Computed properties of Ca3Bi3As2PSe3 (Cm)

This crystal was modelled from CaYAsS (R3m) by replacing 33.3% of the As by P in an ordered pattern, then replacing Y by Bi, then replacing S by Se.

How was it computed?
We optimised the atoms and lattice with plane-wave HSE06 in our DFT code, keeping the symmetry. For comparison we relaxed it with r2SCAN (our DFT code).

Computing times, on virtual CPUs of a shared AMD EPYC server
Method | k-points | One run
HSE06 (our DFT code) | 2×2×2 | 72 s on 1 CPU
r2SCAN (our DFT code) | 4×4×4 | 2 min on 1 CPU
GLLB-SC (GPAW) | 4×4×4 | not given
mTASK (VASP) | 4×4×4 | not given
CAM-B3LYP (VASP) | 2×2×2 | not given
One run is the wall time to compute the 12-atom cell from scratch, at fixed geometry with those k-points, plus any analysis of its bands, orbitals and charges, which differs between methods. Semilocal runs correct the energies, forces and stresses of HSE06 (our DFT code) for a coarse k-mesh, and a single run's time leaves them out.

Spin-orbit coupling is left out of the properties listed below, though the crystal holds Bi. The formation energy's elemental references include orthorhombic P. The HSE06 k-mesh is coarse, which can put its gap about 0.05 eV off.

What does the calculation predict?
Band gap (eV): HSE06 gives 1.43, r2SCAN gives 1.27
Formation energy (eV/atom): HSE06 gives −0.947, r2SCAN gives −1.017
Volume per atom (Å³): HSE06 gives 26.72, r2SCAN gives 26.83
Bulk modulus (GPa): HSE06 gives 54, r2SCAN gives 54

In HSE06 the gap is nearly direct in this ordered cell. CAM-B3LYP typically makes a semiconductor's gap 2.5 eV too wide. The hybrid CAM-B3LYP in the program VASP disagrees on the band gap, giving 3.67 eV. mTASK in the program VASP disagrees on the band gap, giving 1.83 eV.

What is known of its stability?
At 0 K, PBEsol in our DFT code finds no imaginary vibration at the zone centre.

Where are the atoms?
The crystal is monoclinic (Cm). Its primitive cell in POSCAR format:
Ca3Bi3As2PSe3
1.0
0.0005 7.2492 -0.0006
6.2782 -3.6241 -0.0006
-2.0919 -1.2077 -7.0436
Se Ca P As Bi
3 3 1 2 3
Direct
0.5873 0.9228 0.7644
0.9228 0.5873 0.7644
0.2541 0.2541 0.7644
0.994 0.994 0.9943
0.3355 0.6648 0.9945
0.6648 0.3355 0.9945
0.7552 0.7552 0.2658
0.0871 0.4203 0.2606
0.4203 0.0871 0.2606
0.1529 0.8252 0.4757
0.4974 0.4974 0.4751
0.8252 0.1529 0.4757